Relaxed structures: Cu3Sn

In Cu3Sn, one Sn atom in 6 was replaced by Mg, Ti or Pd. All runs used one cell of 24 atoms, in which the atoms and the lattice relaxed.

Mg substituting for Sn in Cu3Sn (P63/mmc), 1 in 6, relaxed in r2SCAN:
{"group": "R32", "cell": {"a": 9.475, "c": 12.843}, "sites": [["Cu", "9d", 0, 0.5148, 0], ["Cu", "9e", 0, 0.8253, 0.5], ["Cu", "18f", 0.0011, 0.8227, 0.1656], ["Cu", "18f", 0.0041, 0.5112, 0.6671], ["Mg", "3a", 0, 0, 0], ["Sn", "6c", 0, 0, 0.3308], ["Sn", "9e", 0, 0.3358, 0.5]]}

Mg substituting for Sn in Cu3Sn (P63/mmc), 1 in 6, relaxed in PBEsol:
{"group": "R32", "cell": {"a": 9.428, "c": 12.787}, "sites": [["Cu", "9d", 0, 0.8251, 0], ["Cu", "9e", 0, 0.5143, 0.5], ["Cu", "18f", 0.0009, 0.8231, 0.6657], ["Cu", "18f", 0.0039, 0.5109, 0.1671], ["Mg", "3b", 0, 0, 0.5], ["Sn", "6c", 0, 0, 0.1689], ["Sn", "9d", 0, 0.3355, 0]]}

Mg substituting for Sn in Cu3Sn (P63/mmc), 1 in 6, relaxed in HSE06:
{"group": "R32", "cell": {"a": 9.546, "c": 13.036}, "sites": [["Cu", "9d", 0, 0.5134, 0], ["Cu", "9e", 0, 0.8274, 0.5], ["Cu", "18f", 0.0014, 0.8238, 0.166], ["Cu", "18f", 0.0033, 0.5088, 0.6674], ["Mg", "3a", 0, 0, 0], ["Sn", "6c", 0, 0, 0.3308], ["Sn", "9e", 0, 0.3363, 0.5]]}

Ti substituting for Sn in Cu3Sn (P63/mmc), 1 in 6, relaxed in r2SCAN:
{"group": "R32", "cell": {"a": 9.454, "c": 12.852}, "sites": [["Cu", "9d", 0, 0.817, 0], ["Cu", "9e", 0, 0.5145, 0.5], ["Cu", "18f", 0.0008, 0.8299, 0.6656], ["Cu", "18f", 0.0085, 0.5146, 0.1662], ["Sn", "6c", 0, 0, 0.1656], ["Sn", "9d", 0, 0.3351, 0], ["Ti", "3b", 0, 0, 0.5]]}

Ti substituting for Sn in Cu3Sn (P63/mmc), 1 in 6, relaxed in PBEsol:
{"group": "R32", "cell": {"a": 9.405, "c": 12.793}, "sites": [["Cu", "9d", 0, 0.8162, 0], ["Cu", "9e", 0, 0.5148, 0.5], ["Cu", "18f", 0.0003, 0.8304, 0.6656], ["Cu", "18f", 0.0088, 0.5142, 0.166], ["Sn", "6c", 0, 0, 0.165], ["Sn", "9d", 0, 0.3343, 0], ["Ti", "3b", 0, 0, 0.5]]}

Ti substituting for Sn in Cu3Sn (P63/mmc), 1 in 6, relaxed in HSE06:
{"group": "R32", "cell": {"a": 9.516, "c": 13.031}, "sites": [["Cu", "9d", 0, 0.8224, 0], ["Cu", "9e", 0, 0.5116, 0.5], ["Cu", "18f", 0.0022, 0.8303, 0.6655], ["Cu", "18f", 0.0078, 0.5134, 0.1662], ["Sn", "6c", 0, 0, 0.168], ["Sn", "9d", 0, 0.3363, 0], ["Ti", "3b", 0, 0, 0.5]]}

Pd substituting for Sn in Cu3Sn (P63/mmc), 1 in 6, relaxed in r2SCAN:
{"group": "R32", "cell": {"a": 9.411, "c": 12.89}, "sites": [["Cu", "9d", 0, 0.5207, 0], ["Cu", "9e", 0, 0.823, 0.5], ["Cu", "18f", 0.0001, 0.8265, 0.8351], ["Cu", "18f", 0.0075, 0.5092, 0.6668], ["Pd", "3a", 0, 0, 0], ["Sn", "6c", 0, 0, 0.3332], ["Sn", "9e", 0, 0.3345, 0.5]]}

Pd substituting for Sn in Cu3Sn (P63/mmc), 1 in 6, relaxed in PBEsol:
{"group": "R32", "cell": {"a": 9.361, "c": 12.832}, "sites": [["Cu", "9d", 0, 0.8219, 0], ["Cu", "9e", 0, 0.5199, 0.5], ["Cu", "18f", 0.0004, 0.8277, 0.3352], ["Cu", "18f", 0.0076, 0.5092, 0.1665], ["Pd", "3b", 0, 0, 0.5], ["Sn", "6c", 0, 0, 0.1664], ["Sn", "9d", 0, 0.334, 0]]}

Pd substituting for Sn in Cu3Sn (P63/mmc), 1 in 6, relaxed in HSE06:
{"group": "R32", "cell": {"a": 9.482, "c": 13.071}, "sites": [["Cu", "9d", 0, 0.519, 0], ["Cu", "9e", 0, 0.8258, 0.5], ["Cu", "18f", 0.0005, 0.8274, 0.1653], ["Cu", "18f", 0.0066, 0.5071, 0.6674], ["Pd", "3a", 0, 0, 0], ["Sn", "6c", 0, 0, 0.3332], ["Sn", "9e", 0, 0.3359, 0.5]]}
